Computed properties of TaTi3Ge2Si6 (C2)

TaTi3Ge2Si6 was modelled from Ti2GeSi3 (C2; itself made from TiSi2 by substitution) by replacing 25% of the Ti by Ta in an ordered pattern.

Method
The geometry is from PBE (420 eV cutoff) under symmetry constraints. Values from the machine-learned potential PET-OMat-S follow a separate relaxation.

Computing times, on virtual CPUs of a shared Intel Xeon (Granite Rapids) server
Method | k-points | One run
PBE | 7×6×6 | 3 min on 1 CPU
r2SCAN | 7×6×6 | 4.3 min on 1 CPU
PET-OMat-S | n/a | under 1 s on 1 CPU
One run is the wall time to compute the 12-atom cell from scratch, at fixed geometry with those k-points, plus any analysis of its bands, orbitals and charges, which differs between methods.

The density of states is a broadened average over interpolated bands, and can be 20% or more from the value at the Fermi level itself.

Structure
The crystal is monoclinic (C2). Its primitive cell in POSCAR format:
TaTi3Ge2Si6
1.0
-4.872 0 -0.0017
-0.0015 4.1919 -4.3318
-0.0015 -4.1919 -4.3318
Si Ta Ti Ge
6 1 3 2
Direct
0.5 0.6612 0.3388
0 0.1625 0.8375
0.5 0.336 0.664
0 0.8332 0.1668
0.2469 0.3418 0.1614
0.7531 0.8386 0.6582
0.5 0.0014 0.9986
0 0.5017 0.4983
0.2523 0.9999 0.5002
0.7477 0.4998 0.0001
0.2448 0.6595 0.8356
0.7552 0.1644 0.3405

Stability
At 0 K, PET-OMat-S finds no imaginary vibration in a supercell of 24 atoms. Its PBE energy of mixing from Ti2GeSi3 and Ta2GeSi3 in the C2 structure is −15 meV/atom.

Properties
Property | Method and value
Formation energy (eV/atom) | PBE gives −0.483, PET-OMat-S gives −0.478
Volume per atom (Å³) | PBE gives 14.74, PET-OMat-S gives 14.76
Bulk modulus (GPa) | PET-OMat-S gives 141
Density of states within 0.4 eV of E_F (states/eV per atom) | PBE gives 0.30

It has no band gap in PBE.